Crystal record: TiMoCo2 (Cmmm)

This crystal was built from TaMoCo2 (Cmmm; itself made from Mo by substitution) by replacing Ta by Ti.

How was it computed?
PBEsol: plane-wave DFT (Quantum ESPRESSO), gave the structure
PET-OMat-S: machine-learned potential, relaxed for itself
SCAN: meta-GGA DFT (VASP), at the PBEsol geometry

Computing times, on virtual CPUs of a shared server
Method | k-points | One run
PBEsol (Quantum ESPRESSO) | 8×8×13 | 3.3 min on 2 CPUs
SCAN (VASP) | 8×8×13 | not given
PET-OMat-S | n/a | under 1 s on 1 CPU
One run is the wall time to compute the 4-atom cell from scratch, at fixed geometry with those k-points, plus any analysis of its bands, orbitals and charges, which differs between methods.

The density of states is a broadened average over interpolated bands, and can be 20% or more from the value at the Fermi level itself. The properties listed below are for a state with no moment on Co. The Fermi velocity is from interpolated bands, which at times puts it 10 to 20% too low.

Where are the atoms?
The crystal is orthorhombic (Cmmm). Its primitive cell in POSCAR format:
TiMoCo2
1.0
0 2.6561 -3.5027
0 2.6561 3.5027
2.6812 0 0
Co Mo Ti
2 1 1
Direct
0 0.5 0
0.5 0 0
0.5 0.5 0.5
0 0 0.5

What does the calculation predict?
Property | Method and value
Formation energy (eV/atom) | PBEsol gives −0.117, PET-OMat-S gives −0.115
Volume per atom (Å³) | PBEsol gives 12.47, PET-OMat-S gives 12.95
Bulk modulus (GPa) | PET-OMat-S gives 203
Density of states at E_F (states/eV per atom) | PBEsol gives 1.04, SCAN gives 0.95
Mean Fermi velocity (10⁵ m/s) | PBEsol gives 3.4, SCAN gives 3.6

It has no band gap in PBEsol, and the states at the Fermi level are mainly Co d, Mo d and Ti d.

What is known of its stability?
At 0 K, PET-OMat-S finds no imaginary vibration in a supercell of 64 atoms.